Relaxed structures: LiAgP2Te6

In LiAgP2Te6, every Te atom was replaced by S or Se. Each began in the structure of LiAgP2Te6, and the atoms and the lattice relaxed within its symmetry.

LiAgP2Se6 (C2), held on the lattice of LiAgP2Te6, relaxed in PBEsol (GPAW):
{"group": "C2", "cell": {"a": 11.822, "b": 7.609, "c": 7.139, "beta": 120.2}, "sites": [["Ag", "2a", 0, 0.7262, 0], ["Li", "2a", 0, 0.2713, 0], ["P", "4c", 0.1498, 0.5003, 0.5591], ["Se", "2b", 0, 0.2783, 0.5], ["Se", "2b", 0, 0.7228, 0.5], ["Se", "4c", 0.1836, 0.9941, 0.1092], ["Se", "4c", 0.1956, 0.5063, 0.2966]]}
